Relaxed structures: Sc5InGaN7

The amount of Ti in Sc5InGaN7 was varied, by putting it in place of one Sc atom (site 3 of 5) in cells of 42 and 14 atoms. In each cell the atoms and the lattice relaxed.

Ti substituting for Sc (site 3 of 5) in Sc5InGaN7 (R3m), 6.67% Ti, relaxed in r2SCAN (VASP):
42
Lattice="-4.7582 2.7458 0.0008 4.7593 2.7478 -0.0016 -1.5818 -0.9133 -18.0426" pbc="T T T"
N -1.585 0.916 -16.761
N 1.589 0.92 -16.761
N 0.006 3.663 -16.761
Sc 0.005 0.003 -15.465
Sc -1.581 2.749 -15.465
Sc 1.592 2.75 -15.466
N -3.169 1.833 -14.181
N 0.004 1.833 -14.182
N 3.176 1.834 -14.182
In -1.581 0.918 -12.815
In 1.591 0.919 -12.816
In 0.006 3.665 -12.816
N 0.006 0.004 -11.392
N -1.58 2.749 -11.392
N 1.593 2.751 -11.393
Ga -3.166 1.836 -10.238
Ga 0.01 1.837 -10.239
Ga -1.577 4.58 -10.239
N -1.583 0.917 -9.043
N 1.59 0.918 -9.047
N 0.004 3.665 -9.047
Sc -0.006 0.003 -7.784
Sc -1.586 2.74 -7.784
Sc 1.59 2.749 -7.784
N -3.121 1.802 -6.455
N -0.045 1.805 -6.459
N 3.174 1.891 -6.457
Ti -1.588 0.914 -5.18
Sc 1.585 0.916 -5.202
Sc 0 3.661 -5.202
N -0.06 0.035 -3.963
N -1.586 2.677 -3.963
N 1.643 2.78 -3.961
Sc -3.171 1.83 -2.62
Sc 0 1.831 -2.62
Sc 3.173 1.833 -2.621
N -1.588 0.914 -1.337
N 1.584 0.915 -1.338
N -0.001 3.661 -1.338
Sc -4.757 2.745 -0.028
Sc -1.586 2.747 -0.029
Sc 1.587 2.747 -0.029

Ti substituting for Sc (site 3 of 5) in Sc5InGaN7 (R3m), 6.67% Ti, relaxed in PBEsol (VASP):
42
Lattice="-4.7289 2.7287 0.0008 4.7302 2.731 -0.0016 -1.5721 -0.9076 -17.9221" pbc="T T T"
N -1.576 0.91 -16.66
N 1.58 0.915 -16.659
N 0.006 3.641 -16.659
Sc 0.006 0.003 -15.374
Sc -1.57 2.733 -15.374
Sc 1.583 2.734 -15.375
N -3.149 1.821 -14.105
N 0.004 1.822 -14.107
N 3.157 1.823 -14.107
In -1.572 0.912 -12.739
In 1.581 0.913 -12.741
In 0.005 3.642 -12.741
N 0.004 0.003 -11.311
N -1.571 2.731 -11.311
N 1.583 2.733 -11.312
Ga -3.149 1.822 -10.159
Ga 0.006 1.823 -10.161
Ga -1.571 4.551 -10.16
N -1.573 0.911 -8.964
N -3.148 3.641 -8.969
N 0.004 3.642 -8.969
Sc -0.005 0.002 -7.719
Sc -1.577 2.724 -7.719
Sc 1.579 2.731 -7.719
N -3.102 1.791 -6.403
N -0.042 1.795 -6.407
N 3.155 1.879 -6.404
Sc 1.575 0.91 -5.16
Sc 0 3.639 -5.16
Ti -1.579 0.908 -5.139
N -0.059 0.035 -3.933
N -1.575 2.661 -3.933
N 1.633 2.762 -3.932
Sc -3.151 1.819 -2.602
Sc 0.002 1.821 -2.603
Sc 3.154 1.822 -2.604
N -1.577 0.909 -1.333
N 1.575 0.91 -1.333
N 0 3.639 -1.333
Sc -4.727 2.729 -0.034
Sc -1.575 2.731 -0.035
Sc 1.579 2.731 -0.036

Ti substituting for Sc (site 3 of 5) in Sc5InGaN7 (R3m), 20% Ti, spin-polarized, relaxed in r2SCAN (VASP):
14
Lattice="1.5746 2.7273 0 -1.5746 2.7273 0 0 -1.8182 17.9646" pbc="T T T"
N 0 1.818 1.257
Sc 0 3.636 2.554
N 0 0 3.843
In 0 1.818 5.213
N 0 3.636 6.643
Ga 0 0 7.798
N 0 1.818 8.996
Sc 0 3.636 10.268
N 0 0 11.597
Ti 0 1.818 12.796
N 0 3.636 13.966
Sc 0 0 15.303
N 0 1.818 16.6
Sc 0 3.636 17.901

Ti substituting for Sc (site 3 of 5) in Sc5InGaN7 (R3m), 20% Ti, spin-polarized, relaxed in PBEsol (VASP):
14
Lattice="1.5648 2.7104 0 -1.5648 2.7104 0 0 -1.8069 17.8486" pbc="T T T"
N 0 1.807 1.239
Sc 0 3.614 2.523
N 0 0 3.8
In 0 1.807 5.169
N 0 3.614 6.606
Ga 0 0 7.757
N 0 1.807 8.957
Sc 0 3.614 10.215
N 0 0 11.533
Ti 0 1.807 12.72
N 0 3.614 13.878
Sc 0 0 15.203
N 0 1.807 16.488
Sc 0 3.614 17.777
